Relaxed structures: AlB5P6

Hydrostatic pressure was applied to AlB5P6. The atoms and the lattice relaxed at each pressure.

AlB5P6 (P-62m), at 2 GPa, relaxed in PBE+D3(BJ) (GPAW):
{"group": "P-62m", "cell": {"a": 5.743, "c": 6.495}, "sites": [["Al", "1b", 0, 0, 0.5], ["B", "2d", "1/3", "2/3", 0.5], ["B", "3f", 0, 0.3352, 0], ["P", "1a", 0, 0, 0], ["P", "2c", "1/3", "2/3", 0], ["P", "3g", 0, 0.6228, 0.5]]}

AlB5P6 (P-62m), at 4 GPa, relaxed in PBE+D3(BJ) (GPAW):
{"group": "P-62m", "cell": {"a": 5.724, "c": 6.265}, "sites": [["Al", "1b", 0, 0, 0.5], ["B", "2d", "1/3", "2/3", 0.5], ["B", "3f", 0, 0.3353, 0], ["P", "1a", 0, 0, 0], ["P", "2c", "1/3", "2/3", 0], ["P", "3g", 0, 0.6226, 0.5]]}

AlB5P6 (P-62m), at 6 GPa, relaxed in PBE+D3(BJ) (GPAW):
{"group": "P-62m", "cell": {"a": 5.707, "c": 6.101}, "sites": [["Al", "1b", 0, 0, 0.5], ["B", "2d", "1/3", "2/3", 0.5], ["B", "3f", 0, 0.3353, 0], ["P", "1a", 0, 0, 0], ["P", "2c", "1/3", "2/3", 0], ["P", "3g", 0, 0.6224, 0.5]]}
